Trigonal Mn6Co7 from first principles

The starting structure is that of Mo6Co7 (R-3m), with Mo replaced by Mn.

We optimised the atoms and lattice with plane-wave PBEsol in VASP, keeping the symmetry. We then ran r2SCAN (VASP) on the result. For comparison we relaxed it with the machine-learned potential SevenNet-l3i5.

Computing times, on virtual CPUs of a shared Intel Xeon server
Method | k-points | One run
PBEsol (VASP) | 8×8×8 | not given
r2SCAN (VASP) | 8×8×8 | not given
v2-sregTM (VASP) | 8×8×8 | not given
SevenNet-l3i5 | n/a | 1.2 s on 1 CPU
PBEsol+DMFT (w2dynamics) | 8×8×8 | 20 min on 16 CPUs
One run is the wall time to compute the 13-atom cell from scratch, at fixed geometry with those k-points, plus any analysis of its bands, orbitals and charges, which differs between methods. DMFT's k-points and times are for primitive cells, which can have fewer atoms, and one run covers its bands and all the iterations of its loop.

The formation energy's elemental references include antiferromagnetic fcc Mn. The density of states is a broadened average over interpolated bands, and can be 20% or more from the value at the Fermi level itself. The spins were started parallel, and another order may lie lower. A review of the runs doubts the spin moment per atom, formation energy, density of states and volume per atom from PBEsol (VASP), as the run may have ended in a false, metastable or unconverged electronic or spin state.

The crystal is trigonal (R-3m). Its primitive cell in fractional coordinates:
a, b, c = 4.554, 4.554, 8.501 Å; α, β, γ = 90°, 105.54°, 120°
Mn 0.6689 0.8344 0.5033
Mn 0.3005 0.6503 0.9508
Mn 0.918 0.459 0.3769
Mn 0.082 0.541 0.6231
Mn 0.3311 0.1656 0.4967
Mn 0.6995 0.3497 0.0492
Co 0.6737 0.0909 0.7646
Co 0.3263 0.4172 0.2354
Co 0 0 0
Co 0.6737 0.5828 0.7646
Co 0.3263 0.9091 0.2354
Co 0.8182 0.9091 0.2354
Co 0.1818 0.0909 0.7646

At 0 K, SevenNet-l3i5 finds it unstable against strain. In PBEsol it is unstable against its elements.

Property | Method and value
Formation energy (eV/atom) | SevenNet-l3i5 gives 0.090
Spin moment per atom (μB) | r2SCAN gives 2.32
Volume per atom (Å³) | SevenNet-l3i5 gives 11.23
Density of states within 0.4 eV of E_F (states/eV per atom) | r2SCAN gives 0.72

Dynamical mean-field theory (PBEsol+DMFT in w2dynamics; U = 7.3 eV and J = 0.88 eV on Co d; U = 6 eV and J = 0.76 eV on Mn d) describes the paramagnet at 600 K. Such results depend on U and J. The paramagnet is a bad metal, in which d electrons of Mn scatter too strongly to form quasiparticles, so it has no mass enhancement. It has unscreened d moments of up to 3.5 μB.